Relaxed structures: AuIn

In AuIn, every Au atom was replaced by Cu, Pd or Ag. Each began in the structure of AuIn, and the atoms and the lattice relaxed within its symmetry.

AuIn (P-3m1), unstable to distortion according to a learned potential, relaxed in r2SCAN (our DFT code):
{"group": "P-3m1", "cell": {"a": 3.746, "c": 7.757}, "sites": [["Au", "2d", "1/3", "2/3", 0.8834], ["In", "2d", "1/3", "2/3", 0.3418]]}

AuIn (P-3m1), unstable to distortion according to a learned potential, relaxed in PBE (Quantum ESPRESSO):
{"group": "P-3m1", "cell": {"a": 3.79, "c": 7.863}, "sites": [["Au", "2d", "1/3", "2/3", 0.8848], ["In", "2d", "1/3", "2/3", 0.3406]]}

CuIn (P-3m1), unstable to distortion according to a learned potential, relaxed in r2SCAN (our DFT code):
{"group": "P-3m1", "cell": {"a": 3.305, "c": 7.945}, "sites": [["Cu", "2d", "1/3", "2/3", 0.9062], ["In", "2d", "1/3", "2/3", 0.3337]]}

CuIn (P-3m1), unstable to distortion according to a learned potential, relaxed in PBE (Quantum ESPRESSO):
{"group": "P-3m1", "cell": {"a": 3.284, "c": 8.253}, "sites": [["Cu", "2d", "1/3", "2/3", 0.9043], ["In", "2d", "1/3", "2/3", 0.3376]]}

PdIn (P-3m1), unstable to distortion according to a learned potential, relaxed in r2SCAN (our DFT code):
{"group": "P-3m1", "cell": {"a": 3.262, "c": 8.497}, "sites": [["In", "2d", "1/3", "2/3", 0.3451], ["Pd", "2d", "1/3", "2/3", 0.8792]]}

PdIn (P-3m1), unstable to distortion according to a learned potential, relaxed in PBE (Quantum ESPRESSO):
{"group": "P-3m1", "cell": {"a": 3.265, "c": 8.702}, "sites": [["In", "2d", "1/3", "2/3", 0.3449], ["Pd", "2d", "1/3", "2/3", 0.8797]]}

AgIn (P-3m1), relaxed in r2SCAN (our DFT code):
{"group": "P-3m1", "cell": {"a": 3.26, "c": 9.221}, "sites": [["Ag", "2d", "1/3", "2/3", 0.8848], ["In", "2d", "1/3", "2/3", 0.3608]]}

AgIn (P-3m1), relaxed in PBE (Quantum ESPRESSO):
{"group": "P-3m1", "cell": {"a": 3.297, "c": 9.341}, "sites": [["Ag", "2d", "1/3", "2/3", 0.8848], ["In", "2d", "1/3", "2/3", 0.3603]]}

CuIn (P-3m1), held on the lattice of AuIn, relaxed in r2SCAN (our DFT code):
{"group": "P-3m1", "cell": {"a": 3.745, "c": 7.756}, "sites": [["Cu", "2d", "1/3", "2/3", 0.9228], ["In", "2d", "1/3", "2/3", 0.301]]}

CuIn (P-3m1), held on the lattice of AuIn, relaxed in PBE (Quantum ESPRESSO):
{"group": "P-3m1", "cell": {"a": 3.705, "c": 8.116}, "sites": [["Cu", "2d", "1/3", "2/3", 0.9213], ["In", "2d", "1/3", "2/3", 0.3031]]}
